Relaxed structures: TiOBr

Sheets with different numbers of (001) layers were taken from layered TiOBr, stacked as in the bulk. Each sheet stands free in vacuum, and its atoms and in-plane lattice relaxed.

TiOBr (Pmmn), relaxed in rev-vdW-DF2 (VASP):
{"group": "Pmmn", "origin": 2, "cell": {"a": 3.365, "b": 4.02, "c": 7.961}, "sites": [["Br", "2a", 0.25, 0.25, 0.6744], ["O", "2a", 0.25, 0.25, 0.0702], ["Ti", "2b", 0.25, 0.75, 0.0798]]}

A sheet of TiOBr (Pmmn), 1 layer, relaxed in rev-vdW-DF2 (VASP):
6
Lattice="3.3704 0 0 0 4.0483 0 0 0 18.1756" pbc="T T F"
Br 1.685 2.024 6.507
Ti 0 2.024 8.479
O 0 0 8.553
O 1.685 2.024 9.623
Ti 1.685 0 9.697
Br 0 0 11.668

A sheet of TiOBr (Pmmn), 1 layer, relaxed in r2SCAN+rVV10 (VASP):
6
Lattice="3.3711 0 0 0 4.0461 0 0 0 18.1756" pbc="T T F"
Br 1.686 2.023 6.514
Ti 0 2.023 8.476
O 0 0 8.561
O 1.686 2.023 9.614
Ti 1.686 0 9.7
Br 0 0 11.662

A sheet of TiOBr (Pmmn), 2 layers, relaxed in rev-vdW-DF2 (VASP):
12
Lattice="3.3706 0 0 0 4.0484 0 0 0 26.0617" pbc="T T F"
Br 1.685 2.024 6.468
Ti 0 2.024 8.439
O 0 0 8.511
O 1.685 2.024 9.585
Ti 1.685 0 9.658
Br 0 0 11.628
Br 1.685 2.024 14.434
Ti 0 2.024 16.404
O 0 0 16.477
Ti 1.685 0 17.622
O 1.685 2.024 17.55
Br 0 0 19.593

A sheet of TiOBr (Pmmn), 2 layers, relaxed in r2SCAN+rVV10 (VASP):
12
Lattice="3.3708 0 0 0 4.0455 0 0 0 26.0617" pbc="T T F"
Br 1.685 2.023 6.466
Ti 0 2.023 8.428
O 0 0 8.513
O 1.685 2.023 9.568
Ti 1.685 0 9.653
Br 0 0 11.615
Br 1.685 2.023 14.447
Ti 0 2.023 16.409
O 0 0 16.494
O 1.685 2.023 17.549
Ti 1.685 0 17.633
Br 0 0 19.595
